Relaxed structures: MgZr3N

One point defect at a time was put into MgZr3N: Zr-on-Mg antisite; Mg-on-Zr antisite (site 2 of 2); O interstitial. The perfect cell has 30 atoms. Its lattice was held, and the atoms relaxed.

MgZr3N (Pmmm), relaxed in r2SCAN+D3(BJ)-ATM:
{"group": "Pmmm", "cell": {"a": 3.318, "b": 4.415, "c": 6.456}, "sites": [["Mg", "1a", 0, 0, 0], ["N", "1g", 0, 0.5, 0.5], ["Zr", "1c", 0, 0, 0.5], ["Zr", "2t", 0.5, 0.5, 0.2651]]}

A neutral Zr-on-Mg antisite in MgZr3N (Pmmm), 30-atom cell, relaxed in r2SCAN:
{"group": "Cmmm", "cell": {"a": 8.855, "b": 12.977, "c": 9.991}, "sites": [["Mg", "2b", 0, 0.5, 0], ["Mg", "4k", 0, 0, 0.3321], ["Mg", "4l", 0, 0.5, 0.3375], ["N", "4e", 0.25, 0.25, 0], ["N", "8m", 0.25, 0.25, 0.3333], ["Zr", "2a", 0, 0, 0], ["Zr", "4i", 0, 0.241, 0], ["Zr", "8n", 0, 0.2445, 0.3298], ["Zr", "8q", 0.2437, 0.3668, 0.5], ["Zr", "16r", 0.2399, 0.3682, 0.1655]]}

A neutral Zr-on-Mg antisite in MgZr3N (Pmmm), 30-atom cell, relaxed in PBEsol:
{"group": "Cmmm", "cell": {"a": 8.799, "b": 12.853, "c": 9.868}, "sites": [["Mg", "2b", 0, 0.5, 0], ["Mg", "4k", 0, 0, 0.3314], ["Mg", "4l", 0, 0.5, 0.3376], ["N", "4e", 0.25, 0.25, 0], ["N", "8m", 0.25, 0.25, 0.3329], ["Zr", "2a", 0, 0, 0], ["Zr", "4i", 0, 0.2401, 0], ["Zr", "8n", 0, 0.2445, 0.3299], ["Zr", "8q", 0.2439, 0.3667, 0.5], ["Zr", "16r", 0.2392, 0.3682, 0.1656]]}

A neutral Zr-on-Mg antisite in MgZr3N (Pmmm), 30-atom cell, relaxed in r2SCAN+D3(BJ)-ATM:
{"group": "Cmmm", "cell": {"a": 8.829, "b": 12.913, "c": 9.955}, "sites": [["Mg", "2b", 0, 0.5, 0], ["Mg", "4k", 0, 0, 0.332], ["Mg", "4l", 0, 0.5, 0.3377], ["N", "4e", 0.25, 0.25, 0], ["N", "8m", 0.25, 0.25, 0.3333], ["Zr", "2a", 0, 0, 0], ["Zr", "4i", 0, 0.2407, 0], ["Zr", "8n", 0, 0.2443, 0.3298], ["Zr", "8q", 0.2437, 0.3674, 0.5], ["Zr", "16r", 0.2394, 0.3688, 0.1656]]}

A neutral Mg-on-Zr antisite (site 2 of 2) in MgZr3N (Pmmm), 30-atom cell, relaxed in r2SCAN:
{"group": "Amm2", "cell": {"a": 9.991, "b": 8.855, "c": 12.977}, "sites": [["Mg", "2a", 0, 0, 0.8754], ["Mg", "4e", 0.5, 0.2482, 0.7502], ["Mg", "8f", 0.1672, 0.2493, 0.2501], ["N", "2b", 0.5, 0, 0.0006], ["N", "2b", 0.5, 0, 0.4988], ["N", "4c", 0.1597, 0, 0.9977], ["N", "4c", 0.1653, 0, 0.5012], ["Zr", "2a", 0, 0, 0.1181], ["Zr", "2a", 0, 0, 0.3854], ["Zr", "2a", 0, 0, 0.6178], ["Zr", "4c", 0.3313, 0, 0.8842], ["Zr", "4c", 0.3325, 0, 0.3835], ["Zr", "4c", 0.3338, 0, 0.1181], ["Zr", "4c", 0.3347, 0, 0.6164], ["Zr", "4e", 0.5, 0.2492, 0.9996], ["Zr", "8f", 0.1666, 0.2479, 0.0005]]}

A neutral Mg-on-Zr antisite (site 2 of 2) in MgZr3N (Pmmm), 30-atom cell, relaxed in PBEsol:
{"group": "Amm2", "cell": {"a": 9.868, "b": 8.799, "c": 12.853}, "sites": [["Mg", "2a", 0, 0, 0.8739], ["Mg", "4e", 0.5, 0.2483, 0.7503], ["Mg", "8f", 0.1674, 0.2488, 0.2499], ["N", "2b", 0.5, 0, 0.0006], ["N", "2b", 0.5, 0, 0.499], ["N", "4c", 0.1604, 0, 0.9979], ["N", "4c", 0.1659, 0, 0.5013], ["Zr", "2a", 0, 0, 0.1182], ["Zr", "2a", 0, 0, 0.3854], ["Zr", "2a", 0, 0, 0.618], ["Zr", "4c", 0.3313, 0, 0.8844], ["Zr", "4c", 0.3327, 0, 0.3835], ["Zr", "4c", 0.3339, 0, 0.1182], ["Zr", "4c", 0.3349, 0, 0.6167], ["Zr", "4e", 0.5, 0.2494, 0.9997], ["Zr", "8f", 0.1662, 0.248, 0.0004]]}

A neutral Mg-on-Zr antisite (site 2 of 2) in MgZr3N (Pmmm), 30-atom cell, relaxed in r2SCAN+D3(BJ)-ATM:
{"group": "Amm2", "cell": {"a": 9.955, "b": 8.829, "c": 12.913}, "sites": [["Mg", "2a", 0, 0, 0.8751], ["Mg", "4e", 0.5, 0.2483, 0.7501], ["Mg", "8f", 0.167, 0.2494, 0.2501], ["N", "2b", 0.5, 0, 0.0005], ["N", "2b", 0.5, 0, 0.4988], ["N", "4c", 0.1596, 0, 0.9976], ["N", "4c", 0.1654, 0, 0.5013], ["Zr", "2a", 0, 0, 0.119], ["Zr", "2a", 0, 0, 0.3847], ["Zr", "2a", 0, 0, 0.6185], ["Zr", "4c", 0.3312, 0, 0.8836], ["Zr", "4c", 0.3325, 0, 0.3829], ["Zr", "4c", 0.3336, 0, 0.1185], ["Zr", "4c", 0.3348, 0, 0.617], ["Zr", "4e", 0.5, 0.2492, 0.9995], ["Zr", "8f", 0.1665, 0.248, 0.0005]]}

A neutral O interstitial in MgZr3N (Pmmm), 30-atom cell, relaxed in r2SCAN:
{"group": "Cmmm", "cell": {"a": 8.855, "b": 12.977, "c": 9.991}, "sites": [["Mg", "4g", 0.2469, 0.5, 0], ["Mg", "8o", 0.2495, 0.5, 0.3357], ["N", "4i", 0, 0.2516, 0], ["N", "8n", 0, 0.2486, 0.3312], ["O", "2a", 0, 0, 0], ["Zr", "4e", 0.25, 0.25, 0], ["Zr", "4j", 0, 0.1331, 0.5], ["Zr", "4j", 0, 0.366, 0.5], ["Zr", "8m", 0.25, 0.25, 0.3321], ["Zr", "8n", 0, 0.1313, 0.1607], ["Zr", "8n", 0, 0.3671, 0.1676]]}

A neutral O interstitial in MgZr3N (Pmmm), 30-atom cell, relaxed in PBEsol:
{"group": "Cmmm", "cell": {"a": 8.799, "b": 12.853, "c": 9.868}, "sites": [["Mg", "4g", 0.2443, 0.5, 0], ["Mg", "8o", 0.2497, 0.5, 0.3353], ["N", "4i", 0, 0.2518, 0], ["N", "8n", 0, 0.2486, 0.3313], ["O", "2a", 0, 0, 0], ["Zr", "4e", 0.25, 0.25, 0], ["Zr", "4j", 0, 0.1331, 0.5], ["Zr", "4j", 0, 0.3662, 0.5], ["Zr", "8m", 0.25, 0.25, 0.3321], ["Zr", "8n", 0, 0.131, 0.1604], ["Zr", "8n", 0, 0.367, 0.168]]}

A neutral O interstitial in MgZr3N (Pmmm), 30-atom cell, relaxed in r2SCAN+D3(BJ)-ATM:
{"group": "Cmmm", "cell": {"a": 8.829, "b": 12.913, "c": 9.955}, "sites": [["Mg", "4g", 0.2469, 0.5, 0], ["Mg", "8o", 0.2496, 0.5, 0.3356], ["N", "4i", 0, 0.2517, 0], ["N", "8n", 0, 0.2488, 0.3313], ["O", "2a", 0, 0, 0], ["Zr", "4e", 0.25, 0.25, 0], ["Zr", "4j", 0, 0.1326, 0.5], ["Zr", "4j", 0, 0.3666, 0.5], ["Zr", "8m", 0.25, 0.25, 0.3322], ["Zr", "8n", 0, 0.131, 0.161], ["Zr", "8n", 0, 0.3678, 0.1676]]}
